Relaxed structures: InGa4As3Sb2

In InGa4As3Sb2, every As atom was replaced by N or P. Each began in the structure of InGa4As3Sb2, and the atoms and the lattice relaxed within its symmetry.

InGa4As3Sb2 (Imm2), relaxed in r2SCAN (VASP):
{"group": "Imm2", "cell": {"a": 4.195, "b": 4.21, "c": 29.769}, "sites": [["As", "2a", 0, 0, 0.1472], ["As", "2a", 0, 0, 0.3439], ["As", "2a", 0, 0, 0.556], ["Ga", "2b", 0, 0.5, 0.0099], ["Ga", "2b", 0, 0.5, 0.1929], ["Ga", "2b", 0, 0.5, 0.6015], ["Ga", "2b", 0, 0.5, 0.7983], ["In", "2b", 0, 0.5, 0.397], ["Sb", "2a", 0, 0, 0.7457], ["Sb", "2a", 0, 0, 0.9577]]}

InGa4As3Sb2 (Imm2), relaxed in PBEsol (VASP):
{"group": "Imm2", "cell": {"a": 4.187, "b": 4.203, "c": 29.653}, "sites": [["As", "2b", 0, 0.5, 0.1472], ["As", "2b", 0, 0.5, 0.3441], ["As", "2b", 0, 0.5, 0.5559], ["Ga", "2a", 0, 0, 0.0099], ["Ga", "2a", 0, 0, 0.1928], ["Ga", "2a", 0, 0, 0.6014], ["Ga", "2a", 0, 0, 0.7984], ["In", "2a", 0, 0, 0.397], ["Sb", "2b", 0, 0.5, 0.7458], ["Sb", "2b", 0, 0.5, 0.9576]]}

InGa4N3Sb2 (Imm2), unstable to distortion according to a learned potential, relaxed in PBEsol (VASP):
{"group": "Imm2", "cell": {"a": 3.181, "b": 3.242, "c": 35.392}, "sites": [["Ga", "2a", 0, 0, 0.0406], ["Ga", "2a", 0, 0, 0.1679], ["Ga", "2a", 0, 0, 0.6039], ["Ga", "2a", 0, 0, 0.8048], ["In", "2a", 0, 0, 0.3788], ["N", "2b", 0, 0.5, 0.1358], ["N", "2b", 0, 0.5, 0.3321], ["N", "2b", 0, 0.5, 0.5726], ["Sb", "2b", 0, 0.5, 0.7353], ["Sb", "2b", 0, 0.5, 0.9783]]}

InGa4P3Sb2 (Imm2), relaxed in PBEsol (VASP):
{"group": "Imm2", "cell": {"a": 4.076, "b": 4.104, "c": 29.053}, "sites": [["Ga", "2b", 0, 0.5, 0.0131], ["Ga", "2b", 0, 0.5, 0.1896], ["Ga", "2b", 0, 0.5, 0.6015], ["Ga", "2b", 0, 0.5, 0.7996], ["In", "2b", 0, 0.5, 0.3955], ["P", "2a", 0, 0, 0.1457], ["P", "2a", 0, 0, 0.3438], ["P", "2a", 0, 0, 0.5576], ["Sb", "2a", 0, 0, 0.7449], ["Sb", "2a", 0, 0, 0.9587]]}

InGa4P3Sb2 (Imm2), held on the lattice of InGa4As3Sb2, relaxed in r2SCAN (VASP):
{"group": "Imm2", "cell": {"a": 4.195, "b": 4.21, "c": 29.772}, "sites": [["Ga", "2a", 0, 0, 0.0126], ["Ga", "2a", 0, 0, 0.1902], ["Ga", "2a", 0, 0, 0.6015], ["Ga", "2a", 0, 0, 0.7995], ["In", "2a", 0, 0, 0.3957], ["P", "2b", 0, 0.5, 0.1458], ["P", "2b", 0, 0.5, 0.344], ["P", "2b", 0, 0.5, 0.5574], ["Sb", "2b", 0, 0.5, 0.745], ["Sb", "2b", 0, 0.5, 0.9584]]}

InGa4P3Sb2 (Imm2), held on the lattice of InGa4As3Sb2, relaxed in PBEsol (VASP):
{"group": "Imm2", "cell": {"a": 4.187, "b": 4.203, "c": 29.651}, "sites": [["Ga", "2a", 0, 0, 0.0127], ["Ga", "2a", 0, 0, 0.1901], ["Ga", "2a", 0, 0, 0.6015], ["Ga", "2a", 0, 0, 0.7996], ["In", "2a", 0, 0, 0.3956], ["P", "2b", 0, 0.5, 0.1457], ["P", "2b", 0, 0.5, 0.344], ["P", "2b", 0, 0.5, 0.5574], ["Sb", "2b", 0, 0.5, 0.745], ["Sb", "2b", 0, 0.5, 0.9584]]}
